Relaxed structures: NaLaFeWO6

In NaLaFeWO6, one La atom in 4 was replaced by Ca, Zr or Lu. All runs used one cell of 40 atoms, in which the atoms and the lattice relaxed.

NaLaFeWO6 (P21), spin-polarized, relaxed in r2SCAN:
{"group": "P2_1", "cell": {"a": 5.512, "b": 5.517, "c": 7.948, "beta": 90.59}, "sites": [["Fe", "2a", 0.25, 0.5143, 0.2592], ["La", "2a", 0.254, 0.9856, 0], ["Na", "2a", 0.246, 0.0399, 0.4998], ["O", "2a", 0.0299, 0.812, 0.2773], ["O", "2a", 0.0523, 0.7967, 0.7174], ["O", "2a", 0.1783, 0.5296, 0.9906], ["O", "2a", 0.3223, 0.4963, 0.5095], ["O", "2a", 0.4591, 0.2518, 0.7968], ["O", "2a", 0.479, 0.2336, 0.2041], ["W", "2a", 0.2454, 0.5169, 0.7314]]}

NaLaFeWO6 (P21), spin-polarized, relaxed in PBEsol:
{"group": "P2_1", "cell": {"a": 5.491, "b": 5.501, "c": 7.849, "beta": 90.31}, "sites": [["Fe", "2a", 0.2476, 0.5146, 0.2581], ["La", "2a", 0.2544, 0.9873, 0.0003], ["Na", "2a", 0.2466, 0.0332, 0.5005], ["O", "2a", 0.0287, 0.8098, 0.2749], ["O", "2a", 0.0455, 0.7987, 0.7237], ["O", "2a", 0.181, 0.5286, 0.9938], ["O", "2a", 0.3171, 0.5028, 0.5059], ["O", "2a", 0.465, 0.2503, 0.7962], ["O", "2a", 0.4819, 0.2347, 0.2038], ["W", "2a", 0.2455, 0.5167, 0.7341]]}

NaLaFeWO6 (P21), spin-polarized, relaxed in HSE06:
{"group": "P2_1", "cell": {"a": 5.531, "b": 5.522, "c": 8.013, "beta": 90.51}, "sites": [["Fe", "2a", 0.2515, 0.0108, 0.2574], ["La", "2a", 0.2558, 0.4813, 0.0001], ["Na", "2a", 0.2483, 0.5362, 0.499], ["O", "2a", 0.0291, 0.3188, 0.277], ["O", "2a", 0.0643, 0.3006, 0.7167], ["O", "2a", 0.1713, 0.0363, 0.9879], ["O", "2a", 0.3256, 0.9912, 0.5158], ["O", "2a", 0.4553, 0.7555, 0.8027], ["O", "2a", 0.4796, 0.7298, 0.2012], ["W", "2a", 0.2441, 0.0162, 0.7324]]}

Ca substituting for La in NaLaFeWO6 (P21), 1 in 4, spin-polarized, relaxed in r2SCAN:
40
Lattice="-5.5044 5.5169 -0.0057 -5.5077 -5.5203 0.0061 5.4672 -0.0068 7.8216" pbc="T T T"
Ca -4.063 -2.896 0.004
La -6.886 -0.069 0.003
La -4.12 2.717 -0.003
O -6.506 2.902 0.015
O -6.44 -2.612 0.082
O -8.343 -1.476 1.591
O -2.889 -1.483 1.573
O -8.076 1.386 1.585
O -2.566 1.392 1.612
Fe -4.139 -5.428 1.986
Fe -4.141 0.054 1.995
W -6.831 -2.667 2.081
W -1.417 -2.675 2.089
O -5.389 -3.829 2.231
O -0.285 -1.152 2.154
O -5.778 -1.11 2.232
O -5.401 1.694 2.151
O -1.815 -2.757 3.854
Na -6.86 0.208 3.929
Na -1.364 0.235 3.896
O -1.802 2.785 3.864
Na -4.166 2.941 3.867
Na -4.195 -2.54 3.954
O -3.743 -0.009 3.97
O 1.776 -0.018 3.955
O -0.199 -1.03 5.617
O -5.27 1.628 5.62
O 0.233 1.615 5.631
O -5.662 -1.05 5.679
W -4.165 0.113 5.741
W 1.325 0.061 5.729
Fe -1.37 -2.688 5.843
Fe -1.433 2.845 5.817
O -2.973 -1.381 6.232
O -2.69 1.268 6.231
O 2.835 1.288 6.193
O 2.471 -1.389 6.253
La 4.054 -0.064 7.819
O -4.555 0.133 7.801
O 0.96 0.206 7.756

Ca substituting for La in NaLaFeWO6 (P21), 1 in 4, spin-polarized, relaxed in PBEsol:
40
Lattice="-5.468 5.4964 -0.0044 -5.4574 -5.4859 -0.0005 5.428 -0.008 7.8093" pbc="T T T"
Ca -4.04 -2.889 0.012
O -6.454 2.894 0.034
O -6.411 -2.571 0.053
O -8.299 -1.455 1.591
O -2.869 -1.484 1.574
O -8.007 1.357 1.611
O -2.542 1.373 1.598
Fe -4.109 -5.404 1.99
Fe -4.112 0.069 1.991
W -1.388 -2.657 2.071
W -6.773 -2.647 2.055
O -0.28 -1.096 2.143
O -5.325 1.72 2.144
O -5.295 -3.785 2.168
O -5.733 -1.07 2.182
O -1.75 2.763 3.85
O -1.757 -2.719 3.864
Na -4.134 -2.538 3.928
O -3.749 0.006 3.946
Na -6.822 0.208 3.901
Na -1.368 0.211 3.898
Na -4.125 2.93 3.884
O 1.728 -0.011 3.951
O -0.22 -1.007 5.642
O 0.235 1.645 5.644
O -5.238 1.651 5.63
O -5.659 -1.033 5.665
W -4.146 0.118 5.741
W 1.319 0.065 5.738
Fe -1.355 -2.663 5.832
Fe -1.405 2.822 5.802
O -2.949 -1.377 6.203
O 2.465 -1.4 6.243
O -2.644 1.278 6.189
O 2.824 1.274 6.195
La -1.415 -0.067 7.805
La 4.025 -0.093 7.807
O -4.502 0.141 7.757
O 0.958 0.21 7.764
La 1.349 2.685 7.804

Ca substituting for La in NaLaFeWO6 (P21), 1 in 4, spin-polarized, relaxed in HSE06:
40
Lattice="-5.5273 5.5453 0.0021 -5.5229 -5.5409 0.0107 5.4773 -0.0083 7.833" pbc="T T T"
La -6.905 -0.1 0.017
O -10.091 0.173 0.039
O -6.511 2.901 0.033
O -6.448 -2.563 0.139
O -2.849 -1.532 1.516
O -8.426 -1.462 1.617
O -8.114 1.358 1.632
O -2.526 1.431 1.558
Fe -4.14 -5.505 1.959
Fe -4.148 0.078 1.978
W -6.82 -2.704 2.092
W -1.424 -2.684 2.073
O -0.282 -1.121 2.156
O -5.456 1.757 2.167
O -5.377 -3.836 2.268
O -5.861 -1.129 2.268
O -1.835 -2.717 3.818
O -1.831 2.751 3.832
O 1.751 -0.023 3.948
Na -6.908 0.228 3.931
Na -1.371 0.208 3.904
Na -4.177 2.954 3.88
Na -4.198 -2.54 3.974
O -3.748 0.017 4.003
O -0.208 -0.97 5.637
O 0.304 1.642 5.646
O -5.674 -0.986 5.713
W 1.319 0.069 5.723
O -5.233 1.662 5.674
W -4.178 0.125 5.752
Fe -1.45 2.845 5.828
Fe -1.386 -2.693 5.854
O 2.829 1.254 6.224
O -3.038 -1.374 6.283
O 2.428 -1.375 6.266
O -2.718 1.226 6.305
Ca 1.409 -2.926 7.811
La 4.039 -0.119 7.8
O 0.93 0.216 7.786
La 1.343 2.677 7.828

Zr substituting for La in NaLaFeWO6 (P21), 1 in 4, spin-polarized, relaxed in r2SCAN:
40
Lattice="-5.4606 5.5466 -0.01 -5.4158 -5.5017 0.0366 5.3807 -0.0552 7.9011" pbc="T T T"
La -6.769 -0.089 0.026
O -5.939 -2.551 0.128
O -6.393 2.983 0.065
O -8.051 1.452 1.443
O -3.031 -1.61 1.456
O -2.467 1.428 1.542
O -8.214 -1.462 1.554
Fe -4.103 0.076 2.033
W -1.377 -2.672 2.102
Fe 1.346 0.031 2.057
W -6.694 -2.647 2.203
O -0.413 -1.077 2.228
O -5.346 1.74 2.196
O -5.21 -3.778 2.334
O -5.752 -1.058 2.384
O -1.85 -2.811 3.853
Na -1.324 0.26 3.949
O -1.813 2.702 3.894
Na -4.128 -2.501 4.024
O -3.678 -0.015 4.041
Na -6.796 0.297 4.036
Na -4.141 2.956 3.964
O 1.774 -0.202 4.051
O 0.245 1.607 5.624
O -0.324 -0.992 5.683
O -5.158 1.69 5.65
Fe -1.357 -2.705 5.847
O -5.676 -1.004 5.77
W 1.259 0.03 5.791
W -4.149 0.116 5.794
Fe -1.416 2.815 5.863
O 2.85 1.202 6.23
O -2.996 -1.361 6.364
O -2.697 1.333 6.435
O 2.226 -1.599 6.494
O 0.926 0.251 7.82
Zr 1.457 -3.068 7.922
La 3.933 -0.166 7.89
O -4.575 0.36 7.871
La 1.318 2.634 7.871

Zr substituting for La in NaLaFeWO6 (P21), 1 in 4, spin-polarized, relaxed in PBEsol:
40
Lattice="-5.434 5.5284 -0.0096 -5.3883 -5.4826 0.0196 5.3658 -0.0433 7.8275" pbc="T T T"
Zr -3.927 -3.032 0.04
La -6.738 -0.088 0.014
O -6.366 2.956 0.031
O -5.951 -2.538 0.086
O -3.005 -1.625 1.431
O -8.171 -1.472 1.517
O -8.007 1.409 1.457
O -2.448 1.391 1.557
Fe 1.32 0.031 2.045
Fe -4.089 0.1 2.033
W -1.359 -2.665 2.056
W -6.649 -2.623 2.13
O -5.126 -3.716 2.234
O -0.366 -1.059 2.157
O -5.296 1.743 2.16
O -5.706 -1.006 2.292
O -1.782 -2.748 3.839
Na -1.329 0.246 3.886
O -1.735 2.738 3.879
Na -4.088 2.932 3.921
Na -4.089 -2.499 3.976
O 1.715 -0.133 3.967
O -3.682 0.044 3.975
Na -6.778 0.286 3.966
O -0.318 -0.98 5.624
O 0.228 1.622 5.616
O -5.146 1.719 5.632
O -5.648 -0.996 5.697
Fe -1.34 -2.676 5.776
W 1.256 0.032 5.75
W -4.135 0.121 5.755
Fe -1.385 2.806 5.804
O 2.834 1.196 6.166
O -2.953 -1.362 6.283
O 2.23 -1.59 6.414
O -2.691 1.339 6.401
La 3.899 -0.176 7.812
O 0.948 0.246 7.776
O -4.552 0.344 7.806
La 1.328 2.616 7.804

Zr substituting for La in NaLaFeWO6 (P21), 1 in 4, spin-polarized, relaxed in HSE06:
40
Lattice="-5.4627 5.5877 -0.0122 -5.4367 -5.5609 0.0625 5.3747 -0.0666 7.9078" pbc="T T T"
La -6.759 -0.13 0.032
O -6.358 3.009 0.083
O -5.918 -2.553 0.18
O -3.033 -1.662 1.415
O -8.055 1.478 1.42
O -8.191 -1.514 1.521
O -2.441 1.455 1.495
Fe -4.078 0.01 2.018
Fe -4.083 -5.53 2.078
W -1.375 -2.71 2.083
W -6.711 -2.689 2.233
O -0.515 -1.086 2.221
O -5.363 1.776 2.186
O -5.286 -3.81 2.427
O -5.791 -1.093 2.423
O -1.87 -2.87 3.804
O -1.888 2.749 3.846
Na -1.312 0.268 3.988
Na -4.173 2.976 4.035
Na -4.125 -2.613 4.106
O 1.754 -0.213 4.071
O -3.681 -0.009 4.1
Na -6.856 0.267 4.051
O -0.394 -0.983 5.738
O -5.089 1.715 5.74
O 0.228 1.659 5.686
O -5.711 -0.934 5.773
W 1.255 0.014 5.805
W -4.178 0.086 5.824
Fe -1.355 -2.736 5.909
Fe -1.439 2.778 5.89
O 2.86 1.265 6.254
O -3.082 -1.356 6.421
O 2.246 -1.713 6.474
O -2.731 1.245 6.513
La 3.88 -0.217 7.85
O 0.958 0.204 7.81
Zr 1.441 -3.127 7.875
O -4.664 0.362 7.933
La 1.344 2.6 7.866

Lu substituting for La in NaLaFeWO6 (P21), 1 in 4, spin-polarized, relaxed in r2SCAN:
40
Lattice="-5.5055 5.5563 -0.017 -5.4711 -5.5221 0.033 5.4382 -0.0525 7.8345" pbc="T T T"
Lu -4.016 -3.006 0.026
La -6.849 -0.088 0.03
O -10.036 0.272 0.014
O -6.471 2.964 0.016
O -6.213 -2.565 0.106
O -2.984 -1.562 1.507
O -8.081 1.44 1.501
O -8.288 -1.499 1.553
O -2.514 1.409 1.572
Fe -4.109 -5.464 2.047
Fe -4.123 0.056 2.004
W -1.4 -2.687 2.097
W -6.776 -2.643 2.137
O -0.39 -1.112 2.179
O -5.39 1.747 2.156
O -5.295 -3.76 2.256
O -5.806 -1.053 2.317
O -1.832 -2.818 3.849
Na -1.357 0.276 3.898
O -1.812 2.752 3.869
Na -4.15 2.931 3.911
Na -4.162 -2.519 3.978
O 1.794 -0.133 3.974
O -3.711 -0.004 4.002
Na -6.845 0.27 3.984
O -0.272 -1.013 5.605
O 0.26 1.597 5.59
O -5.677 -1.011 5.698
W 1.281 0.023 5.732
O -5.187 1.679 5.657
Fe -1.363 -2.733 5.841
W -4.164 0.099 5.757
Fe -1.444 2.836 5.83
O 2.858 1.214 6.172
O -3.005 -1.386 6.285
O 2.321 -1.514 6.351
O -2.709 1.275 6.358
O 0.939 0.223 7.741
La 3.99 -0.145 7.827
La 1.328 2.654 7.817

Lu substituting for La in NaLaFeWO6 (P21), 1 in 4, spin-polarized, relaxed in PBEsol:
40
Lattice="-5.4525 5.5155 -0.0076 -5.422 -5.4851 0.0113 5.3965 -0.0285 7.8158" pbc="T T T"
Lu -3.983 -2.994 0.031
La -6.791 -0.08 0.006
O -6.408 2.938 0.034
O -6.193 -2.549 0.066
O -2.943 -1.556 1.503
O -8.003 1.388 1.528
O -8.241 -1.468 1.554
O -2.493 1.381 1.579
Fe -4.101 0.081 2.013
Fe 1.334 0.055 2.021
W -1.371 -2.657 2.066
W -6.713 -2.63 2.088
O -5.192 -3.731 2.179
O -0.339 -1.066 2.161
O -5.729 -1.027 2.244
O -5.308 1.744 2.151
O -1.771 -2.744 3.852
Na -4.11 -2.521 3.944
Na -1.352 0.24 3.895
Na -6.802 0.26 3.932
O -1.736 2.739 3.86
Na -4.099 2.928 3.91
O 1.727 -0.078 3.955
O -3.711 0.029 3.962
O -0.276 -0.985 5.623
O 0.238 1.639 5.629
O -5.177 1.696 5.647
O -5.665 -1.004 5.67
W 1.287 0.046 5.74
W -4.141 0.11 5.748
Fe -1.34 -2.671 5.807
Fe -1.397 2.813 5.801
O -2.958 -1.378 6.239
O 2.831 1.227 6.174
O 2.338 -1.501 6.328
O -2.666 1.304 6.303
La 3.958 -0.138 7.807
O -4.531 0.227 7.782
O 0.95 0.224 7.767
La 1.336 2.64 7.801

Lu substituting for La in NaLaFeWO6 (P21), 1 in 4, spin-polarized, relaxed in HSE06:
40
Lattice="-5.524 5.5865 -0.0124 -5.485 -5.5477 0.0374 5.4479 -0.0547 7.8646" pbc="T T T"
Lu -4.031 -3.03 0.027
La -6.882 -0.109 0.045
O -6.459 3.006 0.024
O -6.216 -2.542 0.126
O -2.977 -1.587 1.491
O -8.31 -1.531 1.543
O -2.484 1.432 1.545
O -8.076 1.461 1.492
Fe -4.121 0.037 2.001
Fe -4.115 -5.5 2.052
W -6.793 -2.658 2.145
W -1.393 -2.702 2.096
O -0.453 -1.105 2.193
O -5.407 1.803 2.159
O -5.307 -3.732 2.265
O -5.875 -1.053 2.333
O -1.847 -2.841 3.824
Na -1.366 0.268 3.913
O -1.82 2.751 3.854
Na -4.157 2.941 3.945
Na -4.167 -2.539 4.001
O 1.773 -0.153 4.017
Na -6.899 0.257 4.011
O -3.71 0 4.063
O -0.278 -0.988 5.648
O 0.309 1.612 5.609
O -5.693 -0.966 5.725
O -5.162 1.694 5.699
W 1.269 0.019 5.763
W -4.182 0.104 5.795
Fe -1.382 -2.758 5.891
Fe -1.457 2.836 5.861
O 2.856 1.188 6.214
O -3.05 -1.371 6.345
O 2.306 -1.5 6.389
O -2.723 1.256 6.413
O 0.903 0.239 7.764
La 1.341 2.634 7.846
La 3.998 -0.18 7.85
O -4.643 0.242 7.882
